Ta5V3N6 (C2/m)

Ta5V3N6 was derived from Nb4N3 (I4/mmm) by replacing 62.5% of the Nb by Ta in an ordered pattern, then replacing Nb by V.

How was it computed?
r2SCAN: meta-GGA DFT, gave the structure
HSE12+SOC: hybrid DFT, relaxed for itself
PBEsol: plane-wave DFT, relaxed for itself

Computing times, on virtual CPUs of a shared AMD EPYC server
Method | k-points | One run
r2SCAN | 6×6×5 | 63 s on 1 CPU
PBEsol | 6×6×5 | 46 s on 1 CPU
r2SCAN+SOC | 6×6×5 | 77 s on 2 CPUs
HSE12+SOC | 6×6×5 | 7.7 min on 16 CPUs
PBEsol+DMFT (w2dynamics) | 8×8×6 | not given
One run is the wall time to compute the 14-atom cell from scratch, at fixed geometry with those k-points, plus any analysis of its bands, orbitals and charges, which differs between methods. DMFT's k-points and times are for primitive cells, which can have fewer atoms, and one run covers its bands and all the iterations of its loop.

HSE12+SOC tends to make a metal's bands too wide and its moments too large, so a GGA is often nearer to measurement. HSE12 is a refit of the screened hybrid HSE06, with more exact exchange. The density of states is a broadened average over interpolated bands, and can be 20% or more from the value at the Fermi level itself.

Where are the atoms?
data_Ta5V3N6
_symmetry_space_group_name_H-M 'C2/m'
_symmetry_Int_Tables_number 12
_cell_length_a 6.096
_cell_length_b 8.209
_cell_length_c 6.098
_cell_angle_alpha 90
_cell_angle_beta 90.09
_cell_angle_gamma 90
loop_
_atom_site_label
_atom_site_fract_x
_atom_site_fract_y
_atom_site_fract_z
N1 0.2549 0 0.2548
N2 0 0.2576 0
N3 0 0.2507 0.5
Ta1 0 0 0
V1 0 0.5 0.5
V2 0 0.5 0
V3 0 0 0.5
Ta2 0.2494 0.2655 0.2545

What is known of its stability?
At 0 K, PBEsol finds no imaginary vibration at the zone centre.

What does the calculation predict?
Formation energy (eV/atom): r2SCAN gives −1.062, PBEsol gives −1.097
Volume per atom (Å³): r2SCAN gives 10.90, HSE12+SOC gives 10.70, PBEsol gives 10.76
Bulk modulus (GPa): r2SCAN gives 315, PBEsol gives 314
Density of states within 0.4 eV of E_F (states/eV per atom): r2SCAN gives 0.41, HSE12+SOC gives 0.18, PBEsol gives 0.45
Shear modulus (GPa): r2SCAN gives 167, PBEsol gives 166
Debye temperature from elasticity (K): r2SCAN gives 549, PBEsol gives 546

It has no band gap in r2SCAN, and the states at the Fermi level are mainly V d and Ta d. It has none in HSE12+SOC either. Dynamical mean-field theory (PBEsol+DMFT in w2dynamics; U = 5.8 eV and J = 0.64 eV on V d; a static U of 6 eV on N p) describes the paramagnet at 600 K. Such results depend on U and J, and some true Mott insulators stay metals. The paramagnet is a Fermi liquid. It has a mass enhancement of 1.3 and no large unscreened d moment.